Triclinic Mg4Hg2TeS5 from first principles

This crystal was modelled from Mg2HgTe3 (Cc) by replacing 83.3% of the Te by S in an ordered pattern.

Structure relaxed by HSE06 in our DFT code. Relaxed separately: r2SCAN (our DFT code) and the machine-learned potential PET-OMAD-S.

Computing times, on virtual CPUs of a shared Intel Xeon server
Method | k-points | One run
HSE06 (our DFT code) | 2×2×2 | 3 min on 1 CPU
r2SCAN (our DFT code) | 4×4×4 | 3 min on 4 CPUs
TASK (VASP) | 4×4×4 | not given
PET-OMAD-S | n/a | under 1 s on 1 CPU
One run is the wall time to compute the 12-atom cell from scratch, at fixed geometry with those k-points, plus any analysis of its bands, orbitals and charges, which differs between methods. Semilocal runs correct the energies, forces and stresses of HSE06 (our DFT code) for a coarse k-mesh, and a single run's time leaves them out.

Spin-orbit coupling is left out of the properties listed below, though the crystal holds Hg and Te. The formation energy's elemental references include the S8 molecule. The HSE06 k-mesh is coarse, which can put its gap about 0.05 eV off.

Triclinic, P1 (No. 1), with a = 7.169 Å, b = 7.176 Å, c = 7.195 Å, α = 80.6°, β = 70.7°, γ = 60.1°
Mg (0.085, 0.836, 0.005), (0.948, 0.129, 0.513), (0.220, 0.504, 0.513), (0.760, 0.502, 0.968)
S (0.453, 0.835, 0.883), (0.281, 0.179, 0.382), (0.115, 0.518, 0.873), (0.808, 0.160, 0.874), (0.974, 0.830, 0.370)
Te (0.634, 0.483, 0.371)
Hg (0.415, 0.176, 0.000), (0.584, 0.849, 0.502)

At 0 K, HSE06 finds no imaginary vibration at the zone centre. Its HSE06 energy of mixing from Mg2HgTe3 and Mg2HgS3 in the Cc structure is +28 meV/atom.

Band gap (eV): HSE06 gives 2.27, r2SCAN gives 1.76
Formation energy (eV/atom): HSE06 gives −1.044, r2SCAN gives −1.085, PET-OMAD-S gives −0.911
Volume per atom (Å³): HSE06 gives 25.23, r2SCAN gives 25.26, PET-OMAD-S gives 24.85
Bulk modulus (GPa): PET-OMAD-S gives 52
Harmonic-mean electron mass (m_e): r2SCAN gives 0.245

In HSE06 the gap is direct. The hybrid DD-RSH-CAM in the program VASP has no result, as it needs a permittivity, and no sound one was reached.